Computed properties of Ta2Mo2S5Te3 (Cm)

The starting structure is that of MoS2 (P6_3/mmc), with 3/8 of the S replaced by Te and 1/2 of the Mo replaced by Ta in one ordered arrangement.

How was it computed?
Structure relaxed by PBE+D3(BJ) in a DFT program.

Computing times, on virtual CPUs of a shared Intel Xeon (Granite Rapids) server
Method | k-points | One run
PBE+D3(BJ) | 10×6×10 | 2.4 min on 8 CPUs
r2SCAN | 10×6×10 | 5.4 min on 2 CPUs
One run is the wall time to compute the 12-atom cell from scratch, at fixed geometry with those k-points, plus any analysis of its bands, orbitals and charges, which differs between methods.

The density of states is a broadened average over interpolated bands, and can be 20% or more from the value at the Fermi level itself. The orbitals' densities at the program's own Fermi level add up to more than the PBE+D3(BJ) density of states. Two such values in three are over 10% too low, and some by half. The formation energy's elemental references include the S8 molecule. A review of the runs doubts the density of states, as the average over energy may be far from the value at the Fermi level itself, and can even change the other way.

What does the calculation predict?
Formation energy (eV/atom): PBE+D3(BJ) gives −0.766
Density of states within 0.4 eV of E_F (states/eV per atom): PBE+D3(BJ) gives 0.45

Where are the atoms?
The crystal is monoclinic (Cm). Its primitive cell in extended XYZ format, in Å:
12
Lattice="0 -3.263 0 -1.2011 0 5.6766 -12.0286 1.6315 -5.382" pbc="T T T"
S -8.205 -1.631 -0.618
S -11.167 -1.631 -1.241
S -8.765 0 2.194
S -4.495 -1.631 -1.964
S -10.588 0 -4.131
Mo -9.882 0 0.015
Mo -4.03 0 3.173
Te -5.592 0 0.885
Te -1.705 0 1.649
Te -2.251 -1.631 4.473
Ta -3.419 -1.631 0.175
Ta -9.278 -1.631 -2.843